Relaxed structures: MnRhAs

In MnRhAs, every Mn atom was replaced by Co or Cu. Each began in the structure of MnRhAs, and the atoms and the lattice relaxed within its symmetry.

MnRhAs (P-62m), spin-polarized, relaxed in r2SCAN (VASP):
{"group": "P-62m", "cell": {"a": 6.506, "c": 3.697}, "sites": [["As", "1b", 0, 0, 0.5], ["As", "2c", "1/3", "2/3", 0], ["Mn", "3g", 0, 0.5882, 0.5], ["Rh", "3f", 0, 0.2574, 0]]}

CuRhAs (P-62m), unstable to distortion according to a learned potential, relaxed in PBEsol (VASP):
{"group": "P-62m", "cell": {"a": 6.461, "c": 3.495}, "sites": [["As", "1b", 0, 0, 0.5], ["As", "2c", "1/3", "2/3", 0], ["Cu", "3g", 0, 0.5966, 0.5], ["Rh", "3f", 0, 0.2617, 0]]}
